Relaxed structures: ZnGeP2

Biaxial strain was applied to ZnGeP2 in the (001) plane. Positive strain is tensile. Indices refer to the conventional cell of the ordered crystal (P-4m2). The atoms and the rest of the lattice relaxed, so that the only stress is the imposed one.

ZnGeP2 (P-4m2), relaxed in LDA (VASP):
{"group": "P-4m2", "cell": {"a": 3.785, "c": 5.408}, "sites": [["Ge", "1c", 0.5, 0.5, 0.5], ["P", "2g", 0, 0.5, 0.2429], ["Zn", "1a", 0, 0, 0]]}

ZnGeP2 (P-4m2), +1% biaxial strain in the (001) plane, relaxed in r2SCAN (VASP):
{"group": "P-4m2", "cell": {"a": 3.844, "c": 5.428}, "sites": [["Ge", "1c", 0.5, 0.5, 0.5], ["P", "2g", 0, 0.5, 0.2463], ["Zn", "1a", 0, 0, 0]]}

ZnGeP2 (P-4m2), +1% biaxial strain in the (001) plane, relaxed in PBEsol (Quantum ESPRESSO):
{"group": "P-4m2", "cell": {"a": 3.836, "c": 5.39}, "sites": [["Ge", "1c", 0.5, 0.5, 0.5], ["P", "2g", 0, 0.5, 0.2441], ["Zn", "1a", 0, 0, 0]]}

ZnGeP2 (P-4m2), +1% biaxial strain in the (001) plane, relaxed in LDA (VASP):
{"group": "P-4m2", "cell": {"a": 3.823, "c": 5.356}, "sites": [["Ge", "1c", 0.5, 0.5, 0.5], ["P", "2g", 0, 0.5, 0.2421], ["Zn", "1a", 0, 0, 0]]}

ZnGeP2 (P-4m2), +2% biaxial strain in the (001) plane, relaxed in r2SCAN (VASP):
{"group": "P-4m2", "cell": {"a": 3.882, "c": 5.382}, "sites": [["Ge", "1c", 0.5, 0.5, 0.5], ["P", "2g", 0, 0.5, 0.2456], ["Zn", "1a", 0, 0, 0]]}

ZnGeP2 (P-4m2), +2% biaxial strain in the (001) plane, relaxed in PBEsol (Quantum ESPRESSO):
{"group": "P-4m2", "cell": {"a": 3.874, "c": 5.339}, "sites": [["Ge", "1c", 0.5, 0.5, 0.5], ["P", "2g", 0, 0.5, 0.2433], ["Zn", "1a", 0, 0, 0]]}

ZnGeP2 (P-4m2), +2% biaxial strain in the (001) plane, relaxed in LDA (VASP):
{"group": "P-4m2", "cell": {"a": 3.861, "c": 5.304}, "sites": [["Ge", "1c", 0.5, 0.5, 0.5], ["P", "2g", 0, 0.5, 0.2413], ["Zn", "1a", 0, 0, 0]]}

ZnGeP2 (P-4m2), +3% biaxial strain in the (001) plane, relaxed in r2SCAN (VASP):
{"group": "P-4m2", "cell": {"a": 3.92, "c": 5.336}, "sites": [["Ge", "1c", 0.5, 0.5, 0.5], ["P", "2g", 0, 0.5, 0.2448], ["Zn", "1a", 0, 0, 0]]}

ZnGeP2 (P-4m2), +3% biaxial strain in the (001) plane, relaxed in PBEsol (Quantum ESPRESSO):
{"group": "P-4m2", "cell": {"a": 3.912, "c": 5.285}, "sites": [["Ge", "1c", 0.5, 0.5, 0.5], ["P", "2g", 0, 0.5, 0.2424], ["Zn", "1a", 0, 0, 0]]}

ZnGeP2 (P-4m2), +3% biaxial strain in the (001) plane, relaxed in LDA (VASP):
{"group": "P-4m2", "cell": {"a": 3.899, "c": 5.249}, "sites": [["Ge", "1c", 0.5, 0.5, 0.5], ["P", "2g", 0, 0.5, 0.2405], ["Zn", "1a", 0, 0, 0]]}

ZnGeP2 (P-4m2), +3% biaxial strain in the (001) plane, other dimensions held, relaxed in r2SCAN (VASP):
{"group": "P-4m2", "cell": {"a": 3.92, "c": 5.477}, "sites": [["Ge", "1c", 0.5, 0.5, 0.5], ["P", "2g", 0, 0.5, 0.2463], ["Zn", "1a", 0, 0, 0]]}

ZnGeP2 (P-4m2), +3% biaxial strain in the (001) plane, other dimensions held, relaxed in PBEsol (Quantum ESPRESSO):
{"group": "P-4m2", "cell": {"a": 3.912, "c": 5.441}, "sites": [["Ge", "1c", 0.5, 0.5, 0.5], ["P", "2g", 0, 0.5, 0.244], ["Zn", "1a", 0, 0, 0]]}

ZnGeP2 (P-4m2), +3% biaxial strain in the (001) plane, other dimensions held, relaxed in LDA (VASP):
{"group": "P-4m2", "cell": {"a": 3.899, "c": 5.407}, "sites": [["Ge", "1c", 0.5, 0.5, 0.5], ["P", "2g", 0, 0.5, 0.2421], ["Zn", "1a", 0, 0, 0]]}
